Relaxed structures: Ru3Co6Cu5

The amount of Rh in Ru3Co6Cu5 was varied, by putting it in place of one Co atom (site 5 of 6) in cells of 42 and 14 atoms. In each cell the atoms and the lattice relaxed.

Rh substituting for Co (site 5 of 6) in Ru3Co6Cu5 (P3m1), 5.56% Rh, spin-polarized, relaxed in PBEsol (doubtful):
{"group": "P31m", "cell": {"a": 4.438, "c": 28.57}, "sites": [["Co", "1a", 0, 0, 0.7534], ["Co", "1a", 0, 0, 0.8952], ["Co", "2b", "1/3", "2/3", 0.1778], ["Co", "2b", "1/3", "2/3", 0.7534], ["Co", "2b", "1/3", "2/3", 0.8953], ["Co", "3c", 0, 0.3324, 0.3889], ["Co", "3c", 0, 0.3418, 0.2465], ["Co", "3c", 0, 0.3423, 0.1091], ["Cu", "1a", 0, 0, 0.0386], ["Cu", "1a", 0, 0, 0.3171], ["Cu", "1a", 0, 0, 0.6065], ["Cu", "2b", "1/3", "2/3", 0.0377], ["Cu", "2b", "1/3", "2/3", 0.318], ["Cu", "2b", "1/3", "2/3", 0.6066], ["Cu", "3c", 0, 0.3326, 0.9663], ["Cu", "3c", 0, 0.3335, 0.5347], ["Rh", "1a", 0, 0, 0.1777], ["Ru", "1a", 0, 0, 0.4578], ["Ru", "2b", "1/3", "2/3", 0.4577], ["Ru", "3c", 0, 0.3333, 0.8248], ["Ru", "3c", 0, 0.3333, 0.6833]]}

Rh substituting for Co (site 5 of 6) in Ru3Co6Cu5 (P3m1), 5.56% Rh, spin-polarized, relaxed in r2SCAN (doubtful):
{"group": "P31m", "cell": {"a": 4.457, "c": 29.054}, "sites": [["Co", "1a", 0, 0, 0.1042], ["Co", "1a", 0, 0, 0.2476], ["Co", "2b", "1/3", "2/3", 0.1042], ["Co", "2b", "1/3", "2/3", 0.2476], ["Co", "2b", "1/3", "2/3", 0.823], ["Co", "3c", 0, 0.6546, 0.7536], ["Co", "3c", 0, 0.6576, 0.8916], ["Co", "3c", 0, 0.6678, 0.6108], ["Cu", "1a", 0, 0, 0.3935], ["Cu", "1a", 0, 0, 0.6832], ["Cu", "1a", 0, 0, 0.9618], ["Cu", "2b", "1/3", "2/3", 0.3935], ["Cu", "2b", "1/3", "2/3", 0.6819], ["Cu", "2b", "1/3", "2/3", 0.9628], ["Cu", "3c", 0, 0.6664, 0.4642], ["Cu", "3c", 0, 0.6676, 0.0334], ["Rh", "1a", 0, 0, 0.8224], ["Ru", "1a", 0, 0, 0.5402], ["Ru", "2b", "1/3", "2/3", 0.5405], ["Ru", "3c", 0, 0.6666, 0.1756], ["Ru", "3c", 0, 0.6666, 0.3174]]}

Rh substituting for Co (site 5 of 6) in Ru3Co6Cu5 (P3m1), 16.7% Rh, spin-polarized, relaxed in PBEsol (doubtful):
14
Lattice="2.5797 0 0 -1.2898 2.2341 0 0 0 28.651" pbc="T T T"
Cu 0 1.489 1.028
Co 1.29 0.745 3.047
Ru 0 1.489 5.052
Co 1.29 0.745 7.084
Ru 0 1.489 9.075
Cu 1.29 0.745 11.256
Cu 0 1.489 13.3
Ru 1.29 0.745 15.486
Co 0 1.489 17.446
Cu 1.29 0.745 19.473
Co 0 1.489 21.496
Rh 1.29 0.745 23.557
Co 0 1.489 25.619
Cu 1.29 0.745 27.638

Rh substituting for Co (site 5 of 6) in Ru3Co6Cu5 (P3m1), 16.7% Rh, spin-polarized, relaxed in r2SCAN (doubtful):
14
Lattice="2.5912 0 0 -1.2956 2.2441 0 0 0 29.0836" pbc="T T T"
Cu 0 1.496 1.028
Co 1.296 0.748 3.078
Ru 0 1.496 5.136
Co 1.296 0.748 7.216
Ru 0 1.496 9.23
Cu 1.296 0.748 11.427
Cu 0 1.496 13.472
Ru 1.296 0.748 15.675
Co 0 1.496 17.707
Cu 1.296 0.748 19.773
Co 0 1.496 21.83
Rh 1.296 0.748 23.93
Co 0 1.496 26.02
Cu 1.296 0.748 28.062
